Relaxed structures: Sc2O3

A uniaxial stress strained Sc2O3 along [1-100]. Positive strain is tensile. The atoms and the rest of the lattice relaxed, so that the only stress is the imposed one.

Sc2O3 (R3m), -1% uniaxial strain along [1-100], relaxed in PBEsol (GPAW):
{"group": "Cm", "cell": {"a": 5.807, "b": 3.407, "c": 6.386, "beta": 107.59}, "sites": [["O", "2a", 0.039, 0, 0.1078], ["O", "2a", 0.0773, 0.5, 0.7397], ["O", "2a", 0.3072, 0.5, 0.4261], ["Sc", "2a", 0.1873, 0, 0.5609], ["Sc", "2a", 0.1922, 0.5, 0.0744]]}

Sc2O3 (R3m), -0.5% uniaxial strain along [1-100], relaxed in PBEsol (GPAW):
{"group": "Cm", "cell": {"a": 5.836, "b": 3.397, "c": 6.386, "beta": 107.72}, "sites": [["O", "2a", 0.0374, 0, 0.108], ["O", "2a", 0.0785, 0.5, 0.7396], ["O", "2a", 0.308, 0.5, 0.4262], ["Sc", "2a", 0.1872, 0, 0.5607], ["Sc", "2a", 0.1918, 0.5, 0.0745]]}

Sc2O3 (R3m), +0.5% uniaxial strain along [1-100], relaxed in PBEsol (GPAW):
{"group": "Cm", "cell": {"a": 5.895, "b": 3.376, "c": 6.381, "beta": 107.94}, "sites": [["O", "2a", 0.0348, 0, 0.1086], ["O", "2a", 0.081, 0.5, 0.7392], ["O", "2a", 0.3095, 0.5, 0.4265], ["Sc", "2a", 0.1863, 0, 0.5601], ["Sc", "2a", 0.1913, 0.5, 0.0746]]}

Sc2O3 (R3m), +1% uniaxial strain along [1-100], relaxed in PBEsol (GPAW):
{"group": "Cm", "cell": {"a": 5.924, "b": 3.367, "c": 6.377, "beta": 108.04}, "sites": [["O", "2a", 0.0337, 0, 0.1089], ["O", "2a", 0.0824, 0.5, 0.7391], ["O", "2a", 0.3102, 0.5, 0.4266], ["Sc", "2a", 0.1857, 0, 0.5596], ["Sc", "2a", 0.1911, 0.5, 0.0747]]}

Sc2O3 (R3m), +1% uniaxial strain along [1-100], other dimensions held, relaxed in PBEsol (GPAW):
{"group": "Cm", "cell": {"a": 5.924, "b": 3.386, "c": 6.389, "beta": 108.0}, "sites": [["O", "2a", 0.0345, 0, 0.1084], ["O", "2a", 0.0814, 0.5, 0.7392], ["O", "2a", 0.3098, 0.5, 0.4268], ["Sc", "2a", 0.186, 0, 0.5598], ["Sc", "2a", 0.1913, 0.5, 0.0748]]}
